Trigonal Ti3NbRu2C2 from first principles

Ti3NbRu2C2 was derived from Ti3NbAl2C2 (P3m1) by replacing Al by Ru.

Structure relaxed by PBEsol in the program VASP. Relaxed separately: the machine-learned potential SevenNet-l3i5.

Computing times, on virtual CPUs of a shared server
Method | k-points | One run
PBEsol (VASP) | 13×13×3 | not given
r2SCAN (GPAW) | 13×13×3 | 3.1 min on 8 CPUs
SevenNet-l3i5 | n/a | under 1 s on 1 CPU
One run is the wall time to compute the 8-atom cell from scratch, at fixed geometry with those k-points, plus any analysis of its bands, orbitals and charges, which differs between methods.

The density of states is a broadened average over interpolated bands, and can be 20% or more from the value at the Fermi level itself. The formation energy's elemental references include diamond-cubic C.

The crystal is trigonal, P3m1 (No. 156), with a = 2.979 Å, c = 13.121 Å. Its sites are C 1c (2/3, 1/3, 0.4940), 1c (2/3, 1/3, 0.0022); Ru 1b (1/3, 2/3, 0.2490), 1a (0, 0, 0.7540); Ti 1a (0, 0, 0.4025), 1a (0, 0, 0.0949), 1b (1/3, 2/3, 0.9098); Nb 1b (1/3, 2/3, 0.5936).

At 0 K, SevenNet-l3i5 finds a vibration that is very soft or unstable.

Property | Method and value
Formation energy (eV/atom) | PBEsol gives −0.560, SevenNet-l3i5 gives −0.545
Volume per atom (Å³) | PBEsol gives 12.61, SevenNet-l3i5 gives 12.96
Density of states at E_F (states/eV per atom) | PBEsol gives 0.56

It has no band gap in PBEsol, and the states at the Fermi level are mainly Ti d and Ru d.